Relaxed structures: In4Al2As3Sb3

One point defect at a time was put into In4Al2As3Sb3: Al vacancy (next to 3 As and 1 Sb); Sb-on-In antisite (site 4 of 4); Sb vacancy (next to 4 In). The perfect cell has 24 atoms. Its lattice was held, and the atoms relaxed.

In4Al2As3Sb3 (P1), relaxed in PBEsol (VASP):
24
Lattice="-2.5052 -4.3708 7.1118 2.5052 -4.3708 -7.1118 11.3454 2.1854 0.0254" pbc="T T T"
In 4.926 -4.372 -6.182
Sb 9.643 -2.185 -5.849
In 12.286 -2.186 -4.933
In 7.771 -2.188 -3.826
As 1.333 -6.556 -3.444
As 1.333 -2.186 -3.444
Al 3.701 -2.184 -2.768
Sb 8.623 -4.372 -2.351
Sb 8.623 -0.002 -2.351
Al 11.136 -4.37 -1.412
Al 11.136 0.001 -1.412
Sb 4.138 -4.369 -1.307
In 6.753 -4.37 -0.346
In 6.753 0 -0.346
As 11.318 -2.184 -0.067
In 2.42 -4.372 0.93
Sb 7.138 -2.185 1.263
In 9.781 -2.186 2.179
As 2.765 -6.557 2.426
As 2.765 -2.186 2.426
In 5.266 -2.188 3.286
Al 1.196 -2.184 4.343
Sb 1.633 -4.369 5.804
As 8.813 -2.184 7.045

A neutral Al vacancy (next to 3 As and 1 Sb) in In4Al2As3Sb3 (P1), 24-atom cell, relaxed in PBEsol (VASP):
23
Lattice="-2.5052 -4.3708 7.1118 2.5052 -4.3708 -7.1118 11.3454 2.1854 0.0254" pbc="T T T"
In 4.759 -4.338 -6.277
Sb 9.644 -2.162 -5.799
In 12.365 -2.297 -4.96
As 5.267 -2.209 -4.708
In 7.761 -2.402 -3.693
As 1.26 -2.192 -3.5
As 1.179 -6.555 -3.334
Al 3.64 -2.191 -2.82
Sb 8.578 -0.013 -2.379
Sb 9.303 -4.39 -2.056
Al 11.125 -0.003 -1.362
Sb 4.159 -4.373 -1.338
In 6.863 -4.377 -0.489
In 6.697 -0.011 -0.307
As 11.248 -2.212 -0.158
In 2.375 -4.367 0.893
Sb 7.168 -2.226 1.322
In 9.899 -2.081 2.153
As 2.758 -2.129 2.4
In 5.258 -1.986 3.418
Al 1.103 -2.176 4.272
Sb 1.579 -4.363 5.771
As 8.636 -2.138 6.915

A neutral Sb-on-In antisite (site 4 of 4) in In4Al2As3Sb3 (P1), 24-atom cell, relaxed in PBEsol (VASP):
24
Lattice="-2.5052 -4.3708 7.1118 2.5052 -4.3708 -7.1118 11.3454 2.1854 0.0254" pbc="T T T"
In 4.886 -4.352 -6.192
In 12.262 -2.184 -4.92
As 5.18 -2.188 -4.652
In 7.601 -2.051 -3.655
As 1.386 -6.554 -3.449
As 1.317 -2.188 -3.417
Sb 9.071 -4.372 -3.166
Al 3.672 -2.184 -2.696
Sb 8.533 0.015 -2.072
Al 11.16 -4.379 -1.449
Al 11.145 0.007 -1.394
Sb 4.183 -4.374 -1.241
Sb 7.046 -4.399 -0.759
As 11.299 -2.194 -0.102
In 6.669 0.014 -0.022
In 2.383 -4.381 0.964
Sb 7.1 -2.381 1.305
Sb 7.046 -6.363 1.37
In 9.797 -2.191 2.181
As 2.716 -2.174 2.414
In 5.152 -2.345 3.36
Al 1.231 -2.18 4.373
Sb 1.652 -4.36 5.849
As 8.761 -2.174 7.035

A neutral Sb vacancy (next to 4 In) in In4Al2As3Sb3 (P1), 24-atom cell, relaxed in PBEsol (VASP):
23
Lattice="-2.5052 -4.3708 7.1118 2.5052 -4.3708 -7.1118 11.3454 2.1854 0.0254" pbc="T T T"
In 4.908 -4.402 -6.189
In 12.269 -2.062 -5.083
As 1.283 -6.472 -3.564
As 1.331 -2.135 -3.458
In 7.487 -2.222 -3.349
Al 3.67 -6.505 -2.779
Al 3.75 -2.241 -2.697
Sb 8.557 -4.53 -2.284
Al 11.12 -4.302 -1.512
Al 11.1 -0.021 -1.463
Sb 4.367 -4.437 -1.209
As 11.328 -2.175 -0.092
In 6.774 0.492 -0.087
In 6.993 -5.081 0.09
In 2.452 -4.345 0.871
Sb 7.15 -2.234 0.856
In 9.68 -2.145 2.11
As 2.72 -6.555 2.412
As 2.775 -2.194 2.424
In 5.39 -2.184 3.006
Sb 6.043 -4.256 4.78
Sb 1.652 -4.333 5.811
As 8.806 -2.15 6.92
